Relaxed structures: Si4GeSn3

The amount of In in Si4GeSn3 was varied, by putting it in place of one Sn atom (site 1 of 3) in cells of 32 and 16 atoms. In each cell the atoms and the lattice relaxed.

In substituting for Sn (site 1 of 3) in Si4GeSn3 (P3m1), 8.33% In, relaxed in r2SCAN (VASP):
{"group": "P3m1", "cell": {"a": 8.313, "c": 13.712}, "sites": [["Ge", "1c", "2/3", "1/3", 0.8568], ["Ge", "3d", 0.1671, 0.3341, 0.8571], ["In", "1a", 0, 0, 0.4085], ["Si", "1a", 0, 0, 0.0815], ["Si", "1a", 0, 0, 0.5953], ["Si", "1a", 0, 0, 0.9106], ["Si", "1b", "1/3", "2/3", 0.3397], ["Si", "3d", 0.0003, 0.5001, 0.9107], ["Si", "3d", 0.0007, 0.5003, 0.5946], ["Si", "3d", 0.3299, 0.1649, 0.3385], ["Si", "3d", 0.5, 0, 0.0812], ["Sn", "1b", "1/3", "2/3", 0.1494], ["Sn", "1c", "2/3", "1/3", 0.6614], ["Sn", "3d", 0.1661, 0.3321, 0.6624], ["Sn", "3d", 0.3345, 0.1672, 0.1496], ["Sn", "3d", 0.5015, 0.003, 0.4049]]}

In substituting for Sn (site 1 of 3) in Si4GeSn3 (P3m1), 8.33% In, relaxed in PBEsol (GPAW):
{"group": "P3m1", "cell": {"a": 8.292, "c": 13.665}, "sites": [["Ge", "1c", "2/3", "1/3", 0.8568], ["Ge", "3d", 0.167, 0.3341, 0.8571], ["In", "1a", 0, 0, 0.4088], ["Si", "1a", 0, 0, 0.0817], ["Si", "1a", 0, 0, 0.5951], ["Si", "1a", 0, 0, 0.9102], ["Si", "1b", "1/3", "2/3", 0.34], ["Si", "3d", 0, 0.5, 0.0814], ["Si", "3d", 0.0002, 0.5001, 0.9103], ["Si", "3d", 0.0007, 0.5004, 0.5944], ["Si", "3d", 0.3287, 0.1644, 0.3387], ["Sn", "1b", "1/3", "2/3", 0.1497], ["Sn", "1c", "2/3", "1/3", 0.6615], ["Sn", "3d", 0.1661, 0.3322, 0.6625], ["Sn", "3d", 0.3344, 0.1672, 0.1497], ["Sn", "3d", 0.5018, 0.0035, 0.4047]]}

In substituting for Sn (site 1 of 3) in Si4GeSn3 (P3m1), 16.7% In, relaxed in r2SCAN (VASP):
16
Lattice="2.073 -3.5906 0 -4.146 0 0 0 0 -27.5912" pbc="T T T"
Si 0 0 -26.324
Ge -2.073 -1.197 -25.589
Sn -2.073 -1.197 -22.919
Si 0 0 -21.994
Sn 0 0 -19.404
Si 0 -2.394 -18.475
Sn 0 -2.394 -15.872
Si 0 0 -14.939
Si 0 0 -12.599
Ge -2.073 -1.197 -11.859
Sn -2.073 -1.197 -9.185
Si 0 0 -8.236
In 0 0 -5.64
Si 0 -2.394 -4.598
Sn 0 -2.394 -2.026
Si 0 0 -1.071

In substituting for Sn (site 1 of 3) in Si4GeSn3 (P3m1), 16.7% In, relaxed in PBEsol (GPAW):
16
Lattice="2.0667 -3.5796 0 -4.1334 0 0 0 0 -27.4797" pbc="T T T"
Si 0 0 -26.219
Ge -2.067 -1.193 -25.493
Sn -2.067 -1.193 -22.833
Si 0 0 -21.908
Sn 0 0 -19.328
Si 0 -2.386 -18.399
Sn 0 -2.386 -15.805
Si 0 0 -14.875
Si 0 0 -12.535
Ge -2.067 -1.193 -11.802
Sn -2.067 -1.193 -9.14
Si 0 0 -8.189
In 0 0 -5.607
Si 0 -2.386 -4.597
Sn 0 -2.386 -2.029
Si 0 0 -1.078
